Relaxed structures: Zr2Pt3NiSi4

In Zr2Pt3NiSi4, one Ni atom in 4 was replaced by Zn or Pd. All runs used one cell of 40 atoms, in which the atoms and the lattice relaxed.

Zr2Pt3NiSi4 (P-4m2), relaxed in HSE06:
{"group": "P-4m2", "cell": {"a": 3.821, "c": 10.579}, "sites": [["Ni", "1a", 0, 0, 0], ["Pt", "1b", 0.5, 0.5, 0], ["Pt", "2g", 0, 0.5, 0.6413], ["Si", "1c", 0.5, 0.5, 0.5], ["Si", "1d", 0, 0, 0.5], ["Si", "2g", 0, 0.5, 0.865], ["Zr", "2g", 0, 0.5, 0.2206]]}

Zn substituting for Ni in Zr2Pt3NiSi4 (P-4m2), 1 in 4, relaxed in r2SCAN:
{"group": "I-4m2", "cell": {"a": 7.689, "c": 21.206}, "sites": [["Ni", "2b", 0, 0, 0.5], ["Ni", "4f", 0, 0.5, 0.0012], ["Pt", "8g", 0.2494, 0.2494, 0.5], ["Pt", "8i", 0, 0.2503, 0.8196], ["Pt", "8i", 0, 0.2506, 0.3208], ["Si", "2c", 0, 0.5, 0.25], ["Si", "2d", 0, 0.5, 0.75], ["Si", "4e", 0, 0, 0.2506], ["Si", "8h", 0.2494, 0.2506, 0.25], ["Si", "8i", 0, 0.2517, 0.4328], ["Si", "8i", 0, 0.2591, 0.9308], ["Zn", "2a", 0, 0, 0], ["Zr", "8i", 0, 0.2464, 0.6105], ["Zr", "8i", 0, 0.2472, 0.1125]]}

Zn substituting for Ni in Zr2Pt3NiSi4 (P-4m2), 1 in 4, relaxed in PBEsol:
{"group": "I-4m2", "cell": {"a": 7.647, "c": 21.166}, "sites": [["Ni", "2b", 0, 0, 0.5], ["Ni", "4f", 0, 0.5, 0.0012], ["Pt", "8g", 0.2496, 0.2496, 0.5], ["Pt", "8i", 0, 0.2505, 0.82], ["Pt", "8i", 0, 0.2505, 0.3211], ["Si", "2c", 0, 0.5, 0.25], ["Si", "2d", 0, 0.5, 0.75], ["Si", "4e", 0, 0, 0.2505], ["Si", "8h", 0.2494, 0.2506, 0.25], ["Si", "8i", 0, 0.2515, 0.4328], ["Si", "8i", 0, 0.2593, 0.9309], ["Zn", "2a", 0, 0, 0], ["Zr", "8i", 0, 0.2465, 0.611], ["Zr", "8i", 0, 0.2474, 0.113]]}

Zn substituting for Ni in Zr2Pt3NiSi4 (P-4m2), 1 in 4, relaxed in HSE06:
{"group": "I-4m2", "cell": {"a": 7.663, "c": 21.194}, "sites": [["Ni", "2b", 0, 0, 0.5], ["Ni", "4f", 0, 0.5, 0.0011], ["Pt", "8g", 0.2489, 0.2489, 0.5], ["Pt", "8i", 0, 0.2506, 0.8197], ["Pt", "8i", 0, 0.2506, 0.3209], ["Si", "2c", 0, 0.5, 0.25], ["Si", "2d", 0, 0.5, 0.75], ["Si", "4e", 0, 0, 0.2506], ["Si", "8h", 0.2494, 0.2506, 0.25], ["Si", "8i", 0, 0.2521, 0.4329], ["Si", "8i", 0, 0.2596, 0.9309], ["Zn", "2a", 0, 0, 0], ["Zr", "8i", 0, 0.2463, 0.6107], ["Zr", "8i", 0, 0.2465, 0.1129]]}

Pd substituting for Ni in Zr2Pt3NiSi4 (P-4m2), 1 in 4, relaxed in r2SCAN:
{"group": "I-4m2", "cell": {"a": 7.702, "c": 21.184}, "sites": [["Ni", "2b", 0, 0, 0.5], ["Ni", "4f", 0, 0.5, 0.0005], ["Pd", "2a", 0, 0, 0], ["Pt", "8g", 0.2471, 0.2471, 0.5], ["Pt", "8i", 0, 0.25, 0.3201], ["Pt", "8i", 0, 0.2501, 0.82], ["Si", "2c", 0, 0.5, 0.25], ["Si", "2d", 0, 0.5, 0.75], ["Si", "4e", 0, 0, 0.2499], ["Si", "8h", 0.25, 0.25, 0.75], ["Si", "8i", 0, 0.2509, 0.432], ["Si", "8i", 0, 0.2592, 0.9314], ["Zr", "8i", 0, 0.2476, 0.6108], ["Zr", "8i", 0, 0.2513, 0.1111]]}

Pd substituting for Ni in Zr2Pt3NiSi4 (P-4m2), 1 in 4, relaxed in PBEsol:
{"group": "I-4m2", "cell": {"a": 7.659, "c": 21.141}, "sites": [["Ni", "2b", 0, 0, 0.5], ["Ni", "4f", 0, 0.5, 0.0007], ["Pd", "2a", 0, 0, 0], ["Pt", "8g", 0.2473, 0.2473, 0.5], ["Pt", "8i", 0, 0.25, 0.3205], ["Pt", "8i", 0, 0.25, 0.8205], ["Si", "2c", 0, 0.5, 0.25], ["Si", "2d", 0, 0.5, 0.75], ["Si", "4e", 0, 0, 0.2499], ["Si", "8h", 0.25, 0.25, 0.25], ["Si", "8i", 0, 0.251, 0.432], ["Si", "8i", 0, 0.2597, 0.9315], ["Zr", "8i", 0, 0.2476, 0.6113], ["Zr", "8i", 0, 0.2509, 0.1115]]}

Pd substituting for Ni in Zr2Pt3NiSi4 (P-4m2), 1 in 4, relaxed in HSE06:
{"group": "I-4m2", "cell": {"a": 7.671, "c": 21.169}, "sites": [["Ni", "2b", 0, 0, 0.5], ["Ni", "4f", 0, 0.5, 0.0004], ["Pd", "2a", 0, 0, 0], ["Pt", "8g", 0.2473, 0.2473, 0.5], ["Pt", "8i", 0, 0.2501, 0.3202], ["Pt", "8i", 0, 0.2502, 0.8202], ["Si", "2c", 0, 0.5, 0.25], ["Si", "2d", 0, 0.5, 0.75], ["Si", "4e", 0, 0, 0.2499], ["Si", "8h", 0.25, 0.25, 0.25], ["Si", "8i", 0, 0.2507, 0.4321], ["Si", "8i", 0, 0.2591, 0.9315], ["Zr", "8i", 0, 0.2476, 0.6111], ["Zr", "8i", 0, 0.251, 0.1113]]}
